Crystal record: Zr2S2SeTe (Cm)

This crystal was modelled from Hf2S2SeTe (Cm; itself made from HfS2 by substitution) by replacing Hf by Zr.

Method
Structure relaxed by r2SCAN+D3(BJ) in the program VASP. Relaxed separately: rev-vdW-DF2 (VASP).

Computing times, on virtual CPUs of a shared Intel Xeon server
Method | k-points | One run
r2SCAN+D3(BJ) (VASP) | 8×5×8 | 3 min on 12 CPUs
rev-vdW-DF2 (VASP) | 8×5×8 | 2.6 min on 12 CPUs
r2SCAN (VASP) | 8×5×8 | 11 min on 8 CPUs
One run is the wall time to compute the 12-atom cell from scratch, at fixed geometry with those k-points, plus any analysis of its bands, orbitals and charges, which differs between methods.

The formation energy's elemental references include the S8 molecule. The density of states is a broadened average over interpolated bands, and can be 20% or more from the value at the Fermi level itself.

Structure
data_Zr2S2SeTe
_symmetry_space_group_name_H-M 'Cm'
_symmetry_Int_Tables_number 8
_cell_length_a 25.964
_cell_length_b 3.748
_cell_length_c 6.526
_cell_angle_alpha 90
_cell_angle_beta 103.67
_cell_angle_gamma 90
loop_
_atom_site_label
_atom_site_fract_x
_atom_site_fract_y
_atom_site_fract_z
S1 0.304 0 0.6286
S2 0.6932 0 0.3549
S3 0.556 0 0.8909
S4 0.1932 0 0.8594
Se1 0.812 0 0.1334
Se2 0.4396 0 0.118
Te1 0.9258 0 0.6039
Te2 0.076 0 0.4118
Zr1 0.0022 0 0.0051
Zr2 0.5012 0 0.51
Zr3 0.2483 0 0.2438
Zr4 0.7484 0 0.7404

Properties
Property | Method and value
Formation energy (eV/atom) | r2SCAN+D3(BJ) gives −1.573, rev-vdW-DF2 gives −1.406
Volume per atom (Å³) | r2SCAN+D3(BJ) gives 25.71, rev-vdW-DF2 gives 25.19
Density of states within 0.4 eV of E_F (states/eV per atom) | r2SCAN+D3(BJ) gives 0.19, rev-vdW-DF2 gives 0.22

It has no band gap in r2SCAN+D3(BJ), and the states at the Fermi level are mainly Zr d.